Monoclinic Be4Si3GeAs4P4 from first principles

This crystal was built from BeGeAs2 (R3m; itself made from AlAs by substitution) by replacing 50% of the As by P in an ordered pattern, then replacing 75% of the Ge by Si in an ordered pattern.

Structure relaxed by PBE in the program GPAW. Relaxed separately: the machine-learned potential SevenNet-0.

Computing times, on virtual CPUs of a shared server
Method | k-points | One run
PBE (GPAW) | 5×5×5 | 3.4 min on 2 CPUs
SevenNet-0 | n/a | under 1 s on 1 CPU
One run is the wall time to compute the 16-atom cell from scratch, at fixed geometry with those k-points, plus any analysis of its bands, orbitals and charges, which differs between methods.

data_Be4Si3GeAs4P4
_symmetry_space_group_name_H-M 'Cm'
_symmetry_Int_Tables_number 8
_cell_length_a 12.905
_cell_length_b 7.469
_cell_length_c 7.45
_cell_angle_alpha 90
_cell_angle_beta 125.1
_cell_angle_gamma 90
loop_
_atom_site_label
_atom_site_fract_x
_atom_site_fract_y
_atom_site_fract_z
Be1 0.5163 0 0.4983
Be2 0.0159 0 0.4963
Be3 0.2497 0.2509 0.9861
Si1 0.24 0.2494 0.5023
Ge1 0.4927 0 0.0136
Si2 0.9964 0 0.013
P1 0.1207 0.2497 0.629
As1 0.3603 0 0.1397
As2 0.8665 0 0.1335
P2 0.1321 0.2458 0.122
As3 0.8845 0 0.616
As4 0.3826 0 0.6105

Be has 2 As at 2.23 to 2.33 and 2 P at 2.18 to 2.26 Å; Si has 2 As at 2.31 to 2.43 and 2 P at 2.22 to 2.34 Å; Ge has 2 As at 2.38 to 2.48 and 2 P at 2.41 Å.

Property | PBE | SevenNet-0
Volume per atom (Å³) | 18.36 | 18.15
Bulk modulus (GPa) | n/a | 69

It has no band gap in PBE.

At 0 K, SevenNet-0 finds no imaginary vibration at the zone centre.